Relaxed structures: MgZn5Se2Te4

One point defect at a time was put into MgZn5Se2Te4: Se vacancy (site 2 of 2); Mg-on-Se antisite (site 2 of 2); Se interstitial. The perfect cell has 36 atoms. Its lattice was held, and the atoms relaxed.

A neutral Se vacancy (site 2 of 2) in MgZn5Se2Te4 (P3m1), 36-atom cell, relaxed in r2SCAN (VASP):
35
Lattice="6.371 3.6783 0 0 -7.3566 0 0 0 -21.0294" pbc="T T T"
Te 0.069 -4.865 -18.611
Te 4.33 -4.83 -18.611
Te 2.229 -1.192 -18.611
Zn 0.078 -2.401 -17.683
Zn 2.207 1.268 -17.683
Zn 4.326 -2.407 -17.603
Te 4.225 -2.465 -14.973
Te 2.116 1.215 -15.042
Te 6.358 1.225 -15.042
Mg 6.368 -1.228 -13.866
Mg 2.082 -1.224 -13.832
Mg 4.228 2.415 -13.832
Te 6.206 -1.321 -11.076
Te 1.924 -1.302 -11.031
Te 4.082 2.317 -11.031
Zn 4.066 -2.557 -10.154
Zn 1.919 -6.204 -10.022
Zn 6.205 1.085 -10.022
Se 3.97 -2.613 -7.712
Se 1.845 -6.206 -7.553
Se 6.166 1.022 -7.553
Zn 1.897 -1.31 -7.016
Zn 4.062 2.298 -7.016
Zn 5.958 -1.465 -6.487
Se 4.289 -4.832 -4.542
Se 2.207 -1.226 -4.542
Zn 4.865 -2.096 -4.309
Zn 0.052 -1.745 -3.609
Zn 2.762 0.917 -3.609
Te 4.405 -2.361 -1.398
Te 2.265 -6.047 -1.098
Te 0.143 -2.372 -1.098
Zn 0.029 -4.888 -0.226
Zn 4.397 -4.732 -0.23
Zn 2.348 -1.183 -0.23

A neutral Se vacancy (site 2 of 2) in MgZn5Se2Te4 (P3m1), 36-atom cell, relaxed in PBEsol (VASP):
35
Lattice="6.3245 3.6514 0 0 -7.3029 0 0 0 -20.9469" pbc="T T T"
Te 0.067 -4.83 -18.554
Te 4.304 -4.784 -18.552
Te 2.225 -1.184 -18.552
Zn 0.084 -2.38 -17.643
Zn 2.197 1.263 -17.643
Zn 4.3 -2.386 -17.526
Te 2.108 1.207 -15.018
Te 6.316 1.221 -15.018
Te 4.198 -2.445 -14.918
Mg 0.013 -4.861 -13.808
Mg 2.063 -1.207 -13.767
Mg 4.203 2.389 -13.767
Te 1.894 -1.295 -10.967
Te 6.152 -1.317 -11.022
Te 4.043 2.288 -10.967
Zn 4.025 -2.545 -10.11
Zn 1.893 -6.161 -9.96
Zn 6.151 1.068 -9.96
Se 3.943 -2.592 -7.675
Se 1.821 -6.157 -7.503
Se 6.119 1.004 -7.503
Zn 1.883 -1.302 -6.983
Zn 4.03 2.282 -6.983
Zn 5.921 -1.45 -6.453
Se 4.257 -4.771 -4.522
Se 2.213 -1.23 -4.522
Zn 4.812 -2.09 -4.295
Zn 0.056 -1.726 -3.586
Zn 2.75 0.911 -3.586
Te 4.368 -2.347 -1.425
Te 2.248 -6.004 -1.087
Te 0.141 -2.355 -1.087
Zn 0.019 -4.858 -0.236
Zn 4.363 -4.687 -0.236
Zn 2.338 -1.181 -0.236

A neutral Mg-on-Se antisite (site 2 of 2) in MgZn5Se2Te4 (P3m1), 36-atom cell, spin-polarized, relaxed in r2SCAN (VASP):
{"group": "P31m", "cell": {"a": 7.357, "c": 21.029}, "sites": [["Mg", "1a", 0, 0, 0.1958], ["Mg", "1a", 0, 0, 0.6592], ["Mg", "2b", "1/3", "2/3", 0.6591], ["Se", "2b", "1/3", "2/3", 0.2148], ["Se", "3c", 0, 0.6664, 0.3639], ["Te", "1a", 0, 0, 0.5263], ["Te", "1a", 0, 0, 0.8831], ["Te", "2b", "1/3", "2/3", 0.5263], ["Te", "2b", "1/3", "2/3", 0.8825], ["Te", "3c", 0, 0.6654, 0.0535], ["Te", "3c", 0, 0.6667, 0.7134], ["Zn", "1a", 0, 0, 0.0086], ["Zn", "1a", 0, 0, 0.3377], ["Zn", "2b", "1/3", "2/3", 0.0081], ["Zn", "2b", "1/3", "2/3", 0.3314], ["Zn", "3c", 0, 0.6394, 0.1813], ["Zn", "3c", 0, 0.6666, 0.481], ["Zn", "3c", 0, 0.6667, 0.8387]]}

A neutral Mg-on-Se antisite (site 2 of 2) in MgZn5Se2Te4 (P3m1), 36-atom cell, spin-polarized, relaxed in PBEsol (VASP) (doubtful):
{"group": "P31m", "cell": {"a": 7.303, "c": 20.947}, "sites": [["Mg", "1a", 0, 0, 0.2002], ["Mg", "1a", 0, 0, 0.6584], ["Mg", "2b", "1/3", "2/3", 0.6589], ["Se", "2b", "1/3", "2/3", 0.2132], ["Se", "3c", 0, 0.6653, 0.3633], ["Te", "1a", 0, 0, 0.5251], ["Te", "1a", 0, 0, 0.8837], ["Te", "2b", "1/3", "2/3", 0.5257], ["Te", "2b", "1/3", "2/3", 0.8826], ["Te", "3c", 0, 0.6654, 0.0533], ["Te", "3c", 0, 0.6671, 0.7143], ["Zn", "1a", 0, 0, 0.009], ["Zn", "1a", 0, 0, 0.3451], ["Zn", "2b", "1/3", "2/3", 0.0078], ["Zn", "2b", "1/3", "2/3", 0.3295], ["Zn", "3c", 0, 0.6408, 0.1804], ["Zn", "3c", 0, 0.6656, 0.4805], ["Zn", "3c", 0, 0.6672, 0.8393]]}

A neutral Se interstitial in MgZn5Se2Te4 (P3m1), 36-atom cell, relaxed in r2SCAN (VASP):
37
Lattice="6.371 3.6783 0 0 -7.3566 0 0 0 -21.0294" pbc="T T T"
Te 4.292 -4.725 -18.716
Te 2.086 -1.047 -18.716
Te 0.003 -4.718 -18.581
Zn 2.194 -5.959 -17.821
Zn 4.183 -2.281 -17.821
Zn 0.003 -2.228 -17.671
Te 2.387 -5.699 -15.262
Te 3.991 -2.021 -15.262
Te 0.003 -1.98 -15.044
Mg 0.003 -4.623 -14.611
Mg 4.34 -4.306 -13.808
Mg 2.037 -0.627 -13.808
Se 0.003 -6.326 -12.709
Te 2.207 -1.546 -11.055
Te 4.17 2.133 -11.055
Te 0.003 -5.285 -10.411
Zn 0.003 -2.584 -10.132
Zn 4.108 -2.889 -9.867
Zn 2.269 0.79 -9.867
Se 0.003 -2.705 -7.645
Se 4.205 -2.746 -7.454
Se 2.172 0.933 -7.454
Zn 0.003 -5.151 -6.866
Zn 2.099 -1.511 -6.814
Zn 4.279 2.167 -6.814
Se 0.003 -5.039 -4.447
Se 2.111 -1.375 -4.393
Se 4.266 2.304 -4.393
Zn 0.003 -2.602 -3.73
Zn 4.253 -2.574 -3.739
Zn 2.124 1.104 -3.739
Te 2.113 -6.083 -1.131
Te 0.003 -2.446 -1.137
Te 4.264 -2.405 -1.131
Zn 4.266 -4.864 -0.275
Zn 2.111 -1.185 -0.275
Zn 0.003 -4.858 -0.162

A neutral Se interstitial in MgZn5Se2Te4 (P3m1), 36-atom cell, relaxed in PBEsol (VASP):
37
Lattice="6.3245 3.6514 0 0 -7.3029 0 0 0 -20.9469" pbc="T T T"
Te 4.262 -4.698 -18.652
Te 2.068 -1.046 -18.652
Te 0.003 -4.682 -18.501
Zn 2.177 -5.923 -17.763
Zn 4.154 -2.271 -17.763
Zn 0.003 -2.21 -17.593
Te 2.383 -5.632 -15.218
Te 3.947 -1.98 -15.218
Te 0.003 -1.901 -14.996
Mg 0.003 -4.546 -14.574
Mg 4.291 -4.234 -13.724
Mg 2.039 -0.583 -13.724
Se 0.003 -6.276 -12.673
Te 2.194 -1.544 -11.009
Te 4.137 2.108 -11.009
Te 0.003 -5.253 -10.347
Zn 0.003 -2.582 -10.096
Zn 4.079 -2.88 -9.816
Zn 2.251 0.771 -9.816
Se 0.003 -2.696 -7.616
Se 4.175 -2.736 -7.411
Se 2.156 0.915 -7.411
Zn 0.003 -5.126 -6.858
Zn 2.078 -1.512 -6.783
Zn 4.253 2.139 -6.783
Se 0.003 -5.013 -4.437
Se 2.097 -1.377 -4.367
Se 4.234 2.274 -4.367
Zn 0.003 -2.599 -3.717
Zn 4.229 -2.57 -3.73
Zn 2.102 1.081 -3.73
Te 2.095 -6.036 -1.131
Te 0.003 -2.433 -1.135
Te 4.236 -2.385 -1.131
Zn 4.234 -4.827 -0.282
Zn 2.097 -1.176 -0.282
Zn 0.003 -4.825 -0.152
